Relaxed structures: HfZr2CN2

One point defect at a time was put into HfZr2CN2: Hf-on-Zr antisite (next to 6 N); H interstitial. The perfect cell has 24 atoms. Its lattice was held, and the atoms relaxed.

A neutral Hf-on-Zr antisite (next to 6 N) in HfZr2CN2 (P3m1), 24-atom cell, relaxed in r2SCAN (VASP):
{"group": "P3m1", "cell": {"a": 6.518, "c": 7.969}, "sites": [["C", "1a", 0, 0, 0.328], ["C", "3d", 0.5001, 0.0002, 0.3277], ["Hf", "1a", 0, 0, 0.8329], ["Hf", "1c", "2/3", "1/3", 0.1691], ["Hf", "3d", 0.1669, 0.3339, 0.1694], ["N", "1b", "1/3", "2/3", 0], ["N", "1c", "2/3", "1/3", 0.6724], ["N", "3d", 0.1636, 0.3273, 0.6751], ["N", "3d", 0.3281, 0.1641, 0.9975], ["Zr", "1b", "1/3", "2/3", 0.4983], ["Zr", "3d", 0.0001, 0.5001, 0.8324], ["Zr", "3d", 0.3339, 0.167, 0.4977]]}

A neutral Hf-on-Zr antisite (next to 6 N) in HfZr2CN2 (P3m1), 24-atom cell, relaxed in PBE (Quantum ESPRESSO):
{"group": "P3m1", "cell": {"a": 6.535, "c": 7.986}, "sites": [["C", "1a", 0, 0, 0.3293], ["C", "3d", 0.5001, 0.0002, 0.3291], ["Hf", "1a", 0, 0, 0.8326], ["Hf", "1c", "2/3", "1/3", 0.1689], ["Hf", "3d", 0.1669, 0.3339, 0.1693], ["N", "1b", "1/3", "2/3", 0.9992], ["N", "1c", "2/3", "1/3", 0.6717], ["N", "3d", 0.1644, 0.3287, 0.6739], ["N", "3d", 0.3292, 0.1646, 0.9973], ["Zr", "1b", "1/3", "2/3", 0.4987], ["Zr", "3d", 0.0001, 0.5, 0.8322], ["Zr", "3d", 0.3339, 0.1669, 0.498]]}

A neutral H interstitial in HfZr2CN2 (P3m1), 24-atom cell, relaxed in r2SCAN (VASP):
25
Lattice="6.5181 0 0 -3.2591 5.6449 0 0 0 7.9687" pbc="T T T"
N 0.027 0.06 0.036
N 3.293 0.063 0.042
N -1.601 2.874 0.042
N 1.672 2.873 0.049
Hf 4.969 0.97 1.303
Hf 1.653 0.984 1.378
Hf 0.037 3.817 1.386
Hf 3.298 3.834 1.378
C 0.031 1.939 2.647
C 3.249 1.963 2.638
C 1.66 4.761 2.647
C -1.605 4.765 2.651
H 4.182 1.424 3.036
Zr 0.017 0.065 4.01
Zr 1.648 2.887 4.024
Zr -1.56 2.941 4.058
Zr -0.003 5.638 4.058
N 1.655 0.998 5.396
N 4.913 1.002 5.404
N 0.023 3.825 5.397
N 3.287 3.825 5.396
Zr 3.289 1.94 6.667
Zr 0.037 1.953 6.663
Zr 1.651 4.749 6.663
Zr -1.605 4.765 6.693

A neutral H interstitial in HfZr2CN2 (P3m1), 24-atom cell, relaxed in PBE (Quantum ESPRESSO):
25
Lattice="6.5346 0 0 -3.2673 5.6591 0 0 0 7.9857" pbc="T T T"
N 0.028 0.059 0.027
N 3.301 0.062 0.034
N -1.605 2.883 0.034
N 1.675 2.881 0.042
Hf 4.98 0.973 1.302
Hf 1.658 0.988 1.38
Hf 0.037 3.827 1.388
Hf 3.306 3.842 1.38
C 0.029 1.945 2.664
C 3.261 1.965 2.655
C -1.609 4.777 2.668
C 1.663 4.775 2.664
H 4.206 1.42 3.053
Zr 0.016 0.066 4.02
Zr 1.654 2.893 4.034
Zr -1.567 2.95 4.069
Zr -0.006 5.654 4.069
N 1.658 1.001 5.402
N 4.925 1.005 5.41
N 0.022 3.835 5.405
N 3.295 3.836 5.402
Zr 3.296 1.945 6.679
Zr 0.037 1.957 6.675
Zr -1.611 4.778 6.706
Zr 1.657 4.761 6.675
